Relaxed structures: W3Se2Te4

In W3Se2Te4, one W atom in 12 (site 2 of 3) was replaced by In or Ta. All runs used one cell of 36 atoms, in which the atoms and the lattice relaxed.

W3Se2Te4 (P3m1), relaxed in r2SCAN+rVV10 (our DFT code):
{"group": "P3m1", "cell": {"a": 3.451, "c": 21.493}, "sites": [["Se", "1c", "2/3", "1/3", 0.2762], ["Se", "1c", "2/3", "1/3", 0.4265], ["Te", "1b", "1/3", "2/3", 0.5831], ["Te", "1b", "1/3", "2/3", 0.7538], ["Te", "1c", "2/3", "1/3", 0.0885], ["Te", "1c", "2/3", "1/3", 0.9178], ["W", "1b", "1/3", "2/3", 0.0032], ["W", "1b", "1/3", "2/3", 0.3513], ["W", "1c", "2/3", "1/3", 0.6684]]}

W3Se2Te4 (P3m1), relaxed in rVV10 (our DFT code):
{"group": "P3m1", "cell": {"a": 3.508, "c": 21.455}, "sites": [["Se", "1b", "1/3", "2/3", 0.5734], ["Se", "1b", "1/3", "2/3", 0.7267], ["Te", "1a", 0, 0, 0.2448], ["Te", "1a", 0, 0, 0.4188], ["Te", "1b", "1/3", "2/3", 0.0822], ["Te", "1b", "1/3", "2/3", 0.9082], ["W", "1a", 0, 0, 0.6501], ["W", "1a", 0, 0, 0.9952], ["W", "1b", "1/3", "2/3", 0.3318]]}

W3Se2Te4 (P3m1), relaxed in vdW-DF3-opt2 (Quantum ESPRESSO):
{"group": "P3m1", "cell": {"a": 3.457, "c": 21.301}, "sites": [["Se", "1b", "1/3", "2/3", 0.572], ["Se", "1b", "1/3", "2/3", 0.7249], ["Te", "1a", 0, 0, 0.2441], ["Te", "1a", 0, 0, 0.4187], ["Te", "1b", "1/3", "2/3", 0.0846], ["Te", "1b", "1/3", "2/3", 0.9099], ["W", "1a", 0, 0, 0.6485], ["W", "1a", 0, 0, 0.9972], ["W", "1b", "1/3", "2/3", 0.3314]]}

In substituting for W (site 2 of 3) in W3Se2Te4 (P3m1), 1 in 12, relaxed in r2SCAN+rVV10 (our DFT code):
{"group": "P3m1", "cell": {"a": 7.025, "c": 21.277}, "sites": [["In", "1a", 0, 0, 0.3504], ["Se", "1c", "2/3", "1/3", 0.278], ["Se", "1c", "2/3", "1/3", 0.4266], ["Se", "3d", 0.1754, 0.3509, 0.4288], ["Se", "3d", 0.1772, 0.3544, 0.2748], ["Te", "1a", 0, 0, 0.5827], ["Te", "1a", 0, 0, 0.7531], ["Te", "1c", "2/3", "1/3", 0.0882], ["Te", "1c", "2/3", "1/3", 0.918], ["Te", "3d", 0.0001, 0.5001, 0.7531], ["Te", "3d", 0.1666, 0.3332, 0.0882], ["Te", "3d", 0.1667, 0.3334, 0.9179], ["Te", "3d", 0.5001, 0.0002, 0.5828], ["W", "1a", 0, 0, 0.003], ["W", "1c", "2/3", "1/3", 0.6681], ["W", "3d", 0.0001, 0.5001, 0.0031], ["W", "3d", 0.0035, 0.5017, 0.3524], ["W", "3d", 0.1667, 0.3334, 0.668]]}

In substituting for W (site 2 of 3) in W3Se2Te4 (P3m1), 1 in 12, relaxed in rVV10 (our DFT code):
{"group": "P3m1", "cell": {"a": 7.145, "c": 21.243}, "sites": [["In", "1a", 0, 0, 0.349], ["Se", "1c", "2/3", "1/3", 0.2751], ["Se", "1c", "2/3", "1/3", 0.4266], ["Se", "3d", 0.1761, 0.3523, 0.429], ["Se", "3d", 0.1778, 0.3557, 0.2718], ["Te", "1a", 0, 0, 0.581], ["Te", "1a", 0, 0, 0.7545], ["Te", "1c", "2/3", "1/3", 0.0913], ["Te", "1c", "2/3", "1/3", 0.9179], ["Te", "3d", 0.0002, 0.5001, 0.7546], ["Te", "3d", 0.1665, 0.3331, 0.0913], ["Te", "3d", 0.1667, 0.3335, 0.9178], ["Te", "3d", 0.5002, 0.0003, 0.5812], ["W", "1a", 0, 0, 0.0044], ["W", "1c", "2/3", "1/3", 0.6682], ["W", "3d", 0.0002, 0.5001, 0.0046], ["W", "3d", 0.0032, 0.5016, 0.3509], ["W", "3d", 0.1666, 0.3333, 0.6679]]}

In substituting for W (site 2 of 3) in W3Se2Te4 (P3m1), 1 in 12, relaxed in vdW-DF3-opt2 (Quantum ESPRESSO):
{"group": "P3m1", "cell": {"a": 7.036, "c": 21.083}, "sites": [["In", "1a", 0, 0, 0.3502], ["Se", "1c", "2/3", "1/3", 0.2771], ["Se", "1c", "2/3", "1/3", 0.4288], ["Se", "3d", 0.1755, 0.3511, 0.4306], ["Se", "3d", 0.1782, 0.3563, 0.2738], ["Te", "1a", 0, 0, 0.5808], ["Te", "1a", 0, 0, 0.755], ["Te", "1c", "2/3", "1/3", 0.0897], ["Te", "1c", "2/3", "1/3", 0.9156], ["Te", "3d", 0.0002, 0.5001, 0.7551], ["Te", "3d", 0.1666, 0.3331, 0.0897], ["Te", "3d", 0.1667, 0.3335, 0.9155], ["Te", "3d", 0.5001, 0.0002, 0.5809], ["W", "1a", 0, 0, 0.0025], ["W", "1c", "2/3", "1/3", 0.6682], ["W", "3d", 0.0002, 0.5001, 0.0027], ["W", "3d", 0.0021, 0.501, 0.353], ["W", "3d", 0.1666, 0.3332, 0.6679]]}

Ta substituting for W (site 2 of 3) in W3Se2Te4 (P3m1), 1 in 12, spin-polarized, relaxed in r2SCAN+rVV10 (our DFT code):
{"group": "P3m1", "cell": {"a": 6.931, "c": 21.383}, "sites": [["Se", "1c", "2/3", "1/3", 0.277], ["Se", "1c", "2/3", "1/3", 0.4269], ["Se", "3d", 0.1686, 0.3372, 0.4278], ["Se", "3d", 0.169, 0.338, 0.2759], ["Ta", "1a", 0, 0, 0.3517], ["Te", "1a", 0, 0, 0.5821], ["Te", "1a", 0, 0, 0.7532], ["Te", "1c", "2/3", "1/3", 0.0889], ["Te", "1c", "2/3", "1/3", 0.9178], ["Te", "3d", 0, 0.5, 0.7533], ["Te", "3d", 0.1666, 0.3332, 0.0889], ["Te", "3d", 0.1667, 0.3334, 0.9178], ["Te", "3d", 0.5, 0.0001, 0.5821], ["W", "1a", 0, 0, 0.0033], ["W", "1c", "2/3", "1/3", 0.6678], ["W", "3d", 0.0001, 0.5, 0.0034], ["W", "3d", 0.0003, 0.5001, 0.352], ["W", "3d", 0.1667, 0.3335, 0.6677]]}

Ta substituting for W (site 2 of 3) in W3Se2Te4 (P3m1), 1 in 12, spin-polarized, relaxed in rVV10 (our DFT code):
{"group": "P3m1", "cell": {"a": 7.041, "c": 21.378}, "sites": [["Se", "1c", "2/3", "1/3", 0.274], ["Se", "1c", "2/3", "1/3", 0.4268], ["Se", "3d", 0.1685, 0.3369, 0.4276], ["Se", "3d", 0.1689, 0.3378, 0.2729], ["Ta", "1a", 0, 0, 0.3501], ["Te", "1a", 0, 0, 0.5805], ["Te", "1a", 0, 0, 0.7548], ["Te", "1c", "2/3", "1/3", 0.0921], ["Te", "1c", "2/3", "1/3", 0.9178], ["Te", "3d", 0, 0.5, 0.7548], ["Te", "3d", 0.1666, 0.3332, 0.0921], ["Te", "3d", 0.1667, 0.3334, 0.9178], ["Te", "3d", 0.5, 0.0001, 0.5805], ["W", "1a", 0, 0, 0.0049], ["W", "1c", "2/3", "1/3", 0.6678], ["W", "3d", 0.0001, 0.5, 0.005], ["W", "3d", 0.0004, 0.5002, 0.3504], ["W", "3d", 0.1667, 0.3335, 0.6677]]}
